Relaxed structures: CuIn

The crystal structure of CuIn was changed from P3m1 to CsCl type or CuPt type. The composition was held, and the atoms and the lattice relaxed within each structure's symmetry.

CuIn (Pm-3m), unstable to distortion according to a learned potential, relaxed in PBEsol (VASP):
{"group": "Pm-3m", "cell": {"a": 3.227}, "sites": [["Cu", "1b", 0.5, 0.5, 0.5], ["In", "1a", 0, 0, 0]]}
